Relaxed structures: ScZrZn2

Films of ScZrZn2 with (110) faces were cut to different thicknesses. Each has the bulk's composition, and bare surfaces. The in-plane lattice was held at the bulk's, and all atoms relaxed.

ScZrZn2 (Fm-3m), relaxed in PBEsol (our DFT code):
{"group": "Fm-3m", "cell": {"a": 6.587}, "sites": [["Sc", "4a", 0, 0, 0], ["Zn", "8c", 0.25, 0.25, 0.25], ["Zr", "4b", 0, 0, 0.5]]}

ScZrZn2 (Fm-3m), relaxed in r2SCAN+SOC (our DFT code):
{"group": "Fm-3m", "cell": {"a": 6.648}, "sites": [["Sc", "4a", 0, 0, 0], ["Zn", "8c", 0.25, 0.25, 0.25], ["Zr", "4b", 0, 0, 0.5]]}

ScZrZn2 (Fm-3m), relaxed in LDA (CP2K):
{"group": "Fm-3m", "cell": {"a": 6.517}, "sites": [["Sc", "4a", 0, 0, 0], ["Zn", "8c", 0.25, 0.25, 0.25], ["Zr", "4b", 0, 0, 0.5]]}

The (110) surface of ScZrZn2 (Fm-3m), 4.7 Å film, relaxed in r2SCAN (our DFT code):
8
Lattice="4.7013 0 0 0 6.6486 0 0 0 15.3288" pbc="T T F"
Sc 2.351 3.324 6.109
Zn 0 1.288 6.317
Zn 0 5.36 6.317
Zr 2.351 0 7.247
Zr 0 3.324 8.081
Zn 2.351 2.036 9.012
Zn 2.351 4.613 9.012
Sc 0 0 9.22

The (110) surface of ScZrZn2 (Fm-3m), 4.7 Å film, relaxed in PBEsol (our DFT code):
8
Lattice="4.6575 0 0 0 6.5867 0 0 0 15.3288" pbc="T T F"
Sc 2.329 3.293 6.154
Zn 0 1.285 6.329
Zn 0 5.302 6.329
Zr 2.329 0 7.24
Zr 0 3.293 8.089
Zn 2.329 2.009 9
Zn 2.329 4.578 9
Sc 0 0 9.175

The (110) surface of ScZrZn2 (Fm-3m), 4.7 Å film, relaxed in r2SCAN+SOC (our DFT code):
8
Lattice="4.7008 0 0 0 6.6479 0 0 0 15.3288" pbc="T T F"
Sc 2.35 3.324 6.108
Zn 0 1.289 6.317
Zn 0 5.359 6.317
Zr 2.35 0 7.247
Zr 0 3.324 8.082
Zn 2.35 2.035 9.011
Zn 2.35 4.613 9.011
Sc 0 0 9.22

The (110) surface of ScZrZn2 (Fm-3m), 4.7 Å film, relaxed in LDA (CP2K):
8
Lattice="4.6082 0 0 0 6.5169 0 0 0 15.3288" pbc="T T F"
Sc 2.304 3.258 6.17
Zn 0 1.266 6.342
Zn 0 5.251 6.342
Zr 2.304 0 7.249
Zr 0 3.258 8.08
Zn 2.304 1.993 8.987
Zn 2.304 4.524 8.987
Sc 0 0 9.159

The (110) surface of ScZrZn2 (Fm-3m), 7.0 Å film, relaxed in r2SCAN (our DFT code):
12
Lattice="4.7013 0 0 0 6.6486 0 0 0 17.6576" pbc="T T F"
Sc 2.351 3.324 6.358
Zn 0 1.625 6.512
Zn 0 5.024 6.512
Zr 2.351 0 6.631
Sc 0 0 8.829
Zn 2.351 1.762 8.829
Zr 0 3.324 8.829
Zn 2.351 4.886 8.829
Zr 2.351 0 11.027
Zn 0 1.625 11.146
Zn 0 5.024 11.146
Sc 2.351 3.324 11.3

The (110) surface of ScZrZn2 (Fm-3m), 7.0 Å film, relaxed in PBEsol (our DFT code):
12
Lattice="4.6575 0 0 0 6.5867 0 0 0 17.6576" pbc="T T F"
Sc 2.329 3.293 6.402
Zn 0 1.615 6.528
Zn 0 4.972 6.528
Zr 2.329 0 6.659
Sc 0 0 8.829
Zn 2.329 1.744 8.829
Zr 0 3.293 8.829
Zn 2.329 4.843 8.829
Zr 2.329 0 10.999
Zn 0 1.615 11.129
Zn 0 4.972 11.129
Sc 2.329 3.293 11.255

The (110) surface of ScZrZn2 (Fm-3m), 7.0 Å film, relaxed in r2SCAN+SOC (our DFT code):
12
Lattice="4.7008 0 0 0 6.6479 0 0 0 17.6576" pbc="T T F"
Sc 2.35 3.324 6.358
Zn 0 1.624 6.512
Zn 0 5.024 6.512
Zr 2.35 0 6.631
Sc 0 0 8.829
Zn 2.35 1.763 8.829
Zr 0 3.324 8.829
Zn 2.35 4.885 8.829
Zr 2.35 0 11.027
Zn 0 1.624 11.146
Zn 0 5.024 11.146
Sc 2.35 3.324 11.3

The (110) surface of ScZrZn2 (Fm-3m), 7.0 Å film, relaxed in LDA (CP2K):
12
Lattice="4.6082 0 0 0 6.5169 0 0 0 17.6576" pbc="T T F"
Sc 2.304 3.258 6.426
Zn 0 1.602 6.559
Zn 0 4.915 6.559
Zr 2.304 0 6.681
Sc 0 0 8.829
Zn 2.304 1.731 8.829
Zr 0 3.258 8.829
Zn 2.304 4.786 8.829
Zr 2.304 0 10.976
Zn 0 1.602 11.098
Zn 0 4.915 11.098
Sc 2.304 3.258 11.232

The (110) surface of ScZrZn2 (Fm-3m), 9.3 Å film, relaxed in r2SCAN (our DFT code):
16
Lattice="4.7013 0 0 0 6.6486 0 0 0 19.9864" pbc="T T F"
Sc 2.351 3.324 6.419
Zr 2.351 0 6.496
Zn 0 1.524 6.528
Zn 0 5.124 6.528
Zn 2.351 1.619 8.81
Zr 0 3.324 8.754
Zn 2.351 5.029 8.81
Sc 0 0 8.936
Sc 2.351 3.324 11.051
Zr 2.351 0 11.232
Zn 0 1.705 11.176
Zn 0 4.944 11.176
Zn 2.351 1.8 13.458
Zr 0 3.324 13.491
Zn 2.351 4.849 13.458
Sc 0 0 13.568

The (110) surface of ScZrZn2 (Fm-3m), 9.3 Å film, relaxed in PBEsol (our DFT code):
16
Lattice="4.6575 0 0 0 6.5867 0 0 0 19.9864" pbc="T T F"
Zr 2.329 0 6.535
Sc 2.329 3.293 6.465
Zn 0 1.516 6.556
Zn 0 5.071 6.556
Zn 2.329 1.608 8.823
Zr 0 3.293 8.774
Zn 2.329 4.979 8.823
Sc 0 0 8.938
Sc 2.329 3.293 11.048
Zr 2.329 0 11.213
Zn 0 1.685 11.164
Zn 0 4.901 11.164
Zn 2.329 1.777 13.431
Zn 2.329 4.81 13.431
Sc 0 0 13.522
Zr 0 3.293 13.451

The (110) surface of ScZrZn2 (Fm-3m), 9.3 Å film, relaxed in r2SCAN+SOC (our DFT code):
16
Lattice="4.7008 0 0 0 6.6479 0 0 0 19.9864" pbc="T T F"
Sc 2.35 3.324 6.418
Zr 2.35 0 6.496
Zn 0 1.524 6.528
Zn 0 5.124 6.528
Zn 2.35 1.62 8.81
Zr 0 3.324 8.754
Zn 2.35 5.028 8.81
Sc 0 0 8.935
Sc 2.35 3.324 11.051
Zr 2.35 0 11.232
Zn 0 1.704 11.176
Zn 0 4.944 11.176
Zn 2.35 1.8 13.458
Zr 0 3.324 13.491
Zn 2.35 4.848 13.458
Sc 0 0 13.568

The (110) surface of ScZrZn2 (Fm-3m), 9.3 Å film, relaxed in LDA (CP2K):
16
Lattice="4.6082 0 0 0 6.5169 0 0 0 19.9864" pbc="T T F"
Sc 2.304 3.258 6.51
Zr 2.304 0 6.556
Zn 0 1.492 6.608
Zn 0 5.025 6.608
Zn 2.304 1.583 8.828
Zr 0 3.258 8.786
Zn 2.304 4.934 8.828
Sc 0 0 8.962
Sc 2.304 3.258 11.024
Zr 2.304 0 11.2
Zn 0 1.676 11.159
Zn 0 4.841 11.159
Zn 2.304 1.767 13.379
Zr 0 3.258 13.431
Zn 2.304 4.75 13.379
Sc 0 0 13.476

The (110) surface of ScZrZn2 (Fm-3m), 11.6 Å film, relaxed in r2SCAN (our DFT code):
20
Lattice="4.7013 0 0 0 6.6486 0 0 0 22.3153" pbc="T T F"
Sc 2.351 3.324 6.351
Zn 0 1.504 6.496
Zn 0 5.145 6.496
Zr 2.351 0 6.613
Zr 0 3.324 8.691
Zn 2.351 1.707 8.835
Zn 2.351 4.941 8.835
Sc 0 0 8.956
Zr 2.351 0 11.158
Zn 0 1.804 11.158
Sc 2.351 3.324 11.158
Zn 0 4.845 11.158
Sc 0 0 13.36
Zn 2.351 1.707 13.48
Zn 2.351 4.941 13.48
Zr 0 3.324 13.624
Zr 2.351 0 15.702
Zn 0 1.504 15.82
Zn 0 5.145 15.82
Sc 2.351 3.324 15.964

The (110) surface of ScZrZn2 (Fm-3m), 11.6 Å film, relaxed in PBEsol (our DFT code):
20
Lattice="4.6575 0 0 0 6.5867 0 0 0 22.3153" pbc="T T F"
Sc 2.329 3.293 6.423
Zn 0 1.494 6.537
Zn 0 5.092 6.537
Zr 2.329 0 6.653
Zr 0 3.293 8.719
Zn 2.329 1.686 8.86
Zn 2.329 4.901 8.86
Sc 0 0 8.97
Zr 2.329 0 11.158
Zn 0 1.782 11.158
Sc 2.329 3.293 11.158
Zn 0 4.805 11.158
Sc 0 0 13.345
Zn 2.329 1.686 13.456
Zn 2.329 4.901 13.456
Zr 0 3.293 13.596
Zr 2.329 0 15.663
Zn 0 1.494 15.778
Zn 0 5.092 15.778
Sc 2.329 3.293 15.893

The (110) surface of ScZrZn2 (Fm-3m), 11.6 Å film, relaxed in r2SCAN+SOC (our DFT code):
20
Lattice="4.7008 0 0 0 6.6479 0 0 0 22.3153" pbc="T T F"
Sc 2.35 3.324 6.351
Zn 0 1.503 6.496
Zn 0 5.145 6.496
Zr 2.35 0 6.613
Zr 0 3.324 8.691
Zn 2.35 1.707 8.835
Zn 2.35 4.941 8.835
Sc 0 0 8.956
Zr 2.35 0 11.158
Zn 0 1.804 11.158
Sc 2.35 3.324 11.158
Zn 0 4.844 11.158
Sc 0 0 13.359
Zn 2.35 1.707 13.48
Zn 2.35 4.941 13.48
Zr 0 3.324 13.624
Zr 2.35 0 15.702
Zn 0 1.503 15.819
Zn 0 5.145 15.819
Sc 2.35 3.324 15.964

The (110) surface of ScZrZn2 (Fm-3m), 11.6 Å film, relaxed in LDA (CP2K):
20
Lattice="4.6082 0 0 0 6.5169 0 0 0 22.3153" pbc="T T F"
Sc 2.304 3.258 6.477
Zn 0 1.471 6.598
Zn 0 5.046 6.598
Zr 2.304 0 6.7
Zr 0 3.258 8.738
Zn 2.304 1.67 8.886
Zn 2.304 4.847 8.886
Sc 0 0 9.008
Zr 2.304 0 11.158
Zn 0 1.778 11.158
Sc 2.304 3.258 11.158
Zn 0 4.739 11.158
Sc 0 0 13.308
Zn 2.304 1.67 13.429
Zn 2.304 4.847 13.429
Zr 0 3.258 13.577
Zr 2.304 0 15.616
Zn 0 1.471 15.717
Zn 0 5.046 15.717
Sc 2.304 3.258 15.838
